Computed properties of Pd5Mg (C2/m)

Pd5Mg was built from Pd5Zn (C2/m) by replacing Zn by Ag, then replacing Ag by Mg.

Structure relaxed by r2SCAN in our DFT code. Relaxed separately: the hybrid HSE06 (our DFT code), PBEsol (our DFT code) and the machine-learned potential PET-OMat-S.

Computing times, on virtual CPUs of a shared AMD EPYC server
Method | k-points | One run
r2SCAN (our DFT code) | 10×10×9 | 2 min on 1 CPU
r2SCAN (VASP) | 10×10×9 | not given
PBEsol (our DFT code) | 10×10×9 | 68 s on 1 CPU
rMS-RPBEl (VASP) | 10×10×9 | not given
r2SCAN+SOC (our DFT code) | 10×10×9 | 2.1 min on 4 CPUs
HSE06 (our DFT code) | 8×8×7 | 75 s on 6 CPUs
PET-OMat-S | n/a | under 1 s on 1 CPU
One run is the wall time to compute the 6-atom cell from scratch, at fixed geometry with those k-points, plus any analysis of its bands, orbitals and charges, which differs between methods.

HSE06 tends to make a metal's bands too wide and its moments too large, so a GGA is often nearer to measurement. The density of states is a broadened average over interpolated bands, and can be 20% or more from the value at the Fermi level itself.

data_Pd5Mg
_symmetry_space_group_name_H-M 'C2/m'
_symmetry_Int_Tables_number 12
_cell_length_a 4.804
_cell_length_b 8.349
_cell_length_c 4.798
_cell_angle_alpha 90
_cell_angle_beta 109.96
_cell_angle_gamma 90
loop_
_atom_site_label
_atom_site_fract_x
_atom_site_fract_y
_atom_site_fract_z
Mg1 0 0.5 0.5
Pd1 0 0 0
Pd2 0 0.3327 0
Pd3 0 0.1654 0.5

At 0 K, PBEsol finds no imaginary vibration at the zone centre.

Property | r2SCAN | HSE06 | PBEsol | PET-OMat-S
Formation energy (eV/atom) | −0.336 | −0.432 | −0.324 | −0.344
Volume per atom (Å³) | 15.08 | 15.13 | 14.76 | 15.51
Bulk modulus (GPa) | n/a | n/a | n/a | 138
Density of states at E_F (states/eV per atom) | 1.15 | 0.76 | 1.23 | n/a
Highest phonon at Γ (cm⁻¹) | n/a | n/a | 276 | 251

It has no band gap in r2SCAN, and the states at the Fermi level are mainly Pd d. It has none in HSE06 either. The force field EAM disagrees on the highest TO phonon at Γ, giving 369 cm⁻¹.